Relaxed structures: MnGaSn

The outermost plane of Sn on both faces of a (001) film of MnGaSn was replaced by Zn, Ge or In. The film has 12 atoms in its cell. They relaxed, at the in-plane lattice that an earlier step gave it.

A (001) film of MnGaSn, about 12 Å thick, spin-polarized, relaxed in PBEsol:
12
Lattice="4.0753 0 0 0 4.0753 0 0 0 22.7938" pbc="T T F"
Sn 0 0 6.155
Ga 2.038 2.038 6.858
Mn 2.038 0 8.329
Mn 0 2.038 8.329
Ga 2.038 2.038 9.937
Sn 0 0 10.159
Sn 2.038 2.038 12.635
Ga 0 0 12.857
Mn 2.038 0 14.465
Mn 0 2.038 14.465
Ga 0 0 15.936
Sn 2.038 2.038 16.639

A (001) film of MnGaSn, about 12 Å thick, with Zn for the outermost Sn, spin-polarized, relaxed in PBEsol:
12
Lattice="4.0753 0 0 0 4.0753 0 0 0 23.4876" pbc="T T F"
Zn 0 0 7.195
Ga 2.038 2.038 7.229
Mn 2.038 0 8.688
Mn 0 2.038 8.688
Ga 2.038 2.038 10.273
Sn 0 0 10.519
Sn 2.038 2.038 12.969
Ga 0 0 13.214
Mn 2.038 0 14.799
Mn 0 2.038 14.799
Ga 0 0 16.258
Zn 2.038 2.038 16.292

A (001) film of MnGaSn, about 12 Å thick, with Ge for the outermost Sn, spin-polarized, relaxed in PBEsol:
12
Lattice="4.0753 0 0 0 4.0753 0 0 0 23.4876" pbc="T T F"
Ge 0 0 6.958
Ga 2.038 2.038 7.034
Mn 2.038 0 8.644
Mn 0 2.038 8.644
Ga 2.038 2.038 10.232
Sn 0 0 10.536
Sn 2.038 2.038 12.952
Ga 0 0 13.256
Mn 2.038 0 14.843
Mn 0 2.038 14.843
Ga 0 0 16.453
Ge 2.038 2.038 16.53

A (001) film of MnGaSn, about 12 Å thick, with In for the outermost Sn, spin-polarized, relaxed in PBEsol:
12
Lattice="4.0753 0 0 0 4.0753 0 0 0 23.4876" pbc="T T F"
In 0 0 6.689
Ga 2.038 2.038 7.125
Mn 2.038 0 8.663
Mn 0 2.038 8.663
Ga 2.038 2.038 10.267
Sn 0 0 10.507
Sn 2.038 2.038 12.981
Ga 0 0 13.221
Mn 2.038 0 14.825
Mn 0 2.038 14.825
Ga 0 0 16.362
In 2.038 2.038 16.799
